Relaxed structures: Ga4PAs3

One point defect at a time was put into Ga4PAs3: P vacancy; P-on-As antisite (site 2 of 2); Ga-on-As antisite (site 2 of 2). The perfect cell has 32 atoms. Its lattice was held, and the atoms relaxed.

A neutral P vacancy in Ga4PAs3 (P-4m2), 32-atom cell, spin-polarized, relaxed in r2SCAN:
31
Lattice="0 7.9421 0 -7.9421 0 0 3.9711 3.9711 11.214" pbc="T T T"
As -3.971 0.038 0.016
As -3.971 3.94 0.045
Ga -5.991 8.008 1.421
Ga -1.95 8.008 1.421
Ga -5.982 3.882 1.467
Ga -1.959 3.882 1.467
As -5.925 5.957 2.824
As -2.016 5.957 2.824
As -6.084 1.932 2.986
As -1.858 1.932 2.986
Ga 0 5.432 4.008
Ga -3.971 1.98 4.203
Ga -3.971 5.957 4.332
Ga 0 9.46 4.806
P -3.971 3.957 5.608
P -3.971 7.988 5.573
P 0 3.828 5.678
Ga -1.886 8.133 6.722
Ga 1.886 8.133 6.722
Ga -2.001 4.041 6.969
Ga 2.001 4.041 6.969
As -1.94 6.116 8.247
As 1.941 6.116 8.247
As -1.974 9.973 8.372
As 1.974 9.973 8.372
Ga 0 5.982 9.744
Ga -3.971 6.066 9.666
Ga 0 9.942 9.831
Ga -3.971 9.954 9.787
As -3.971 4.05 11.144
As -3.971 7.964 11.21

A neutral P vacancy in Ga4PAs3 (P-4m2), 32-atom cell, spin-polarized, relaxed in PBEsol:
31
Lattice="0 7.9291 0 -7.9291 0 0 3.9645 3.9645 11.1853" pbc="T T T"
As -3.964 0.041 0.02
As -3.964 3.927 0.056
Ga -5.987 8.005 1.417
Ga -1.942 8.005 1.417
Ga -5.978 3.873 1.475
Ga -1.95 3.873 1.475
As -5.912 5.955 2.816
As -2.016 5.955 2.816
As -6.095 1.928 2.999
As -1.833 1.928 2.999
Ga 0 5.415 3.999
Ga -3.964 1.972 4.188
Ga -3.964 5.949 4.329
Ga 0 9.408 4.831
P -3.964 3.943 5.594
P -3.964 7.977 5.564
P 0 3.798 5.662
Ga -1.857 8.127 6.68
Ga 1.858 8.127 6.68
Ga -1.995 4.036 6.949
Ga 1.996 4.036 6.949
As -1.931 6.12 8.211
As 1.932 6.12 8.211
As -1.966 9.953 8.347
As 1.966 9.953 8.347
Ga -3.964 6.066 9.624
Ga 0 5.971 9.716
Ga -3.964 9.935 9.757
Ga 0 9.922 9.814
As -3.964 4.051 11.1
As -3.964 7.952 11.182

A neutral P-on-As antisite (site 2 of 2) in Ga4PAs3 (P-4m2), 32-atom cell, relaxed in r2SCAN:
{"group": "I-4m2", "cell": {"a": 7.942, "c": 22.428}, "sites": [["As", "2b", 0, 0, 0.5], ["As", "4f", 0, 0.5, 0.5], ["As", "16j", 0.2486, 0.2487, 0.8734], ["Ga", "8i", 0, 0.2443, 0.9381], ["Ga", "8i", 0, 0.2494, 0.191], ["Ga", "8i", 0, 0.2505, 0.4363], ["Ga", "8i", 0, 0.2515, 0.6899], ["P", "2a", 0, 0, 0], ["P", "2c", 0, 0.5, 0.25], ["P", "2d", 0, 0.5, 0.75], ["P", "4e", 0, 0, 0.251]]}

A neutral P-on-As antisite (site 2 of 2) in Ga4PAs3 (P-4m2), 32-atom cell, relaxed in PBEsol:
{"group": "I-4m2", "cell": {"a": 7.929, "c": 22.371}, "sites": [["As", "2b", 0, 0, 0.5], ["As", "4f", 0, 0.5, 0.5001], ["As", "16j", 0.2485, 0.2486, 0.8734], ["Ga", "8i", 0, 0.2441, 0.9382], ["Ga", "8i", 0, 0.2493, 0.1912], ["Ga", "8i", 0, 0.2505, 0.4362], ["Ga", "8i", 0, 0.2516, 0.6899], ["P", "2a", 0, 0, 0], ["P", "2c", 0, 0.5, 0.25], ["P", "2d", 0, 0.5, 0.75], ["P", "4e", 0, 0, 0.2511]]}

A neutral Ga-on-As antisite (site 2 of 2) in Ga4PAs3 (P-4m2), 32-atom cell, relaxed in r2SCAN:
{"group": "I-4m2", "cell": {"a": 7.942, "c": 22.428}, "sites": [["As", "2b", 0, 0, 0.5], ["As", "4f", 0, 0.5, 0.0003], ["As", "16j", 0.2474, 0.2488, 0.6275], ["Ga", "2a", 0, 0, 0], ["Ga", "8i", 0, 0.2473, 0.6923], ["Ga", "8i", 0, 0.2491, 0.4364], ["Ga", "8i", 0, 0.2503, 0.9352], ["Ga", "8i", 0, 0.2519, 0.1898], ["P", "2c", 0, 0.5, 0.25], ["P", "2d", 0, 0.5, 0.75], ["P", "4e", 0, 0, 0.2476]]}

A neutral Ga-on-As antisite (site 2 of 2) in Ga4PAs3 (P-4m2), 32-atom cell, relaxed in PBEsol:
{"group": "I-4m2", "cell": {"a": 7.929, "c": 22.371}, "sites": [["As", "2b", 0, 0, 0.5], ["As", "4f", 0, 0.5, 0.0002], ["As", "16j", 0.2473, 0.2488, 0.6275], ["Ga", "2a", 0, 0, 0], ["Ga", "8i", 0, 0.247, 0.6926], ["Ga", "8i", 0, 0.2492, 0.4364], ["Ga", "8i", 0, 0.2499, 0.9353], ["Ga", "8i", 0, 0.2521, 0.1898], ["P", "2c", 0, 0.5, 0.25], ["P", "2d", 0, 0.5, 0.75], ["P", "4e", 0, 0, 0.2474]]}
